Relaxed structures: MgY

In MgY, every Mg atom was replaced by Ag, Cd or In. Each began in the structure of MgY, and the atoms and the lattice relaxed within its symmetry.

MgY (Pm-3m), relaxed in rSCAN (VASP):
{"group": "Pm-3m", "cell": {"a": 3.808}, "sites": [["Mg", "1b", 0.5, 0.5, 0.5], ["Y", "1a", 0, 0, 0]]}

MgY (Pm-3m), relaxed in optB88-vdW (CP2K):
{"group": "Pm-3m", "cell": {"a": 3.807}, "sites": [["Mg", "1b", 0.5, 0.5, 0.5], ["Y", "1a", 0, 0, 0]]}

AgY (Pm-3m), relaxed in rSCAN (VASP):
{"group": "Pm-3m", "cell": {"a": 3.626}, "sites": [["Ag", "1b", 0.5, 0.5, 0.5], ["Y", "1a", 0, 0, 0]]}

CdY (Pm-3m), relaxed in r2SCAN (VASP):
{"group": "Pm-3m", "cell": {"a": 3.736}, "sites": [["Cd", "1b", 0.5, 0.5, 0.5], ["Y", "1a", 0, 0, 0]]}

CdY (Pm-3m), relaxed in rSCAN (VASP):
{"group": "Pm-3m", "cell": {"a": 3.734}, "sites": [["Cd", "1b", 0.5, 0.5, 0.5], ["Y", "1a", 0, 0, 0]]}

CdY (Pm-3m), relaxed in optB88-vdW (CP2K):
{"group": "Pm-3m", "cell": {"a": 3.747}, "sites": [["Cd", "1b", 0.5, 0.5, 0.5], ["Y", "1a", 0, 0, 0]]}

InY (Pm-3m), relaxed in rSCAN (VASP):
{"group": "Pm-3m", "cell": {"a": 3.752}, "sites": [["In", "1b", 0.5, 0.5, 0.5], ["Y", "1a", 0, 0, 0]]}

InY (Pm-3m), held on the lattice of MgY, relaxed in r2SCAN (VASP):
{"group": "Pm-3m", "cell": {"a": 3.812}, "sites": [["In", "1b", 0.5, 0.5, 0.5], ["Y", "1a", 0, 0, 0]]}

InY (Pm-3m), held on the lattice of MgY, relaxed in PBEsol (VASP):
{"group": "Pm-3m", "cell": {"a": 3.758}, "sites": [["In", "1b", 0.5, 0.5, 0.5], ["Y", "1a", 0, 0, 0]]}

InY (Pm-3m), held on the lattice of MgY, relaxed in rSCAN (VASP):
{"group": "Pm-3m", "cell": {"a": 3.808}, "sites": [["In", "1b", 0.5, 0.5, 0.5], ["Y", "1a", 0, 0, 0]]}

InY (Pm-3m), held on the lattice of MgY, relaxed in optB88-vdW (CP2K):
{"group": "Pm-3m", "cell": {"a": 3.807}, "sites": [["In", "1b", 0.5, 0.5, 0.5], ["Y", "1a", 0, 0, 0]]}
